Relaxed structures: Mg4NSbCl2

In Mg4NSbCl2, every Cl atom was replaced by Br or I. Each began in the structure of Mg4NSbCl2, and the atoms and the lattice relaxed within its symmetry.

Mg4NSbBr2 (I-4m2), held on the lattice of Mg4NSbCl2, relaxed in PBEsol (VASP):
{"group": "I-4m2", "cell": {"a": 5.108, "c": 11.897}, "sites": [["Br", "2b", 0, 0, 0.5], ["Br", "2c", 0, 0.5, 0.25], ["Mg", "4e", 0, 0, 0.2347], ["Mg", "4f", 0, 0.5, 0.5819], ["N", "2d", 0, 0.5, 0.75], ["Sb", "2a", 0, 0, 0]]}
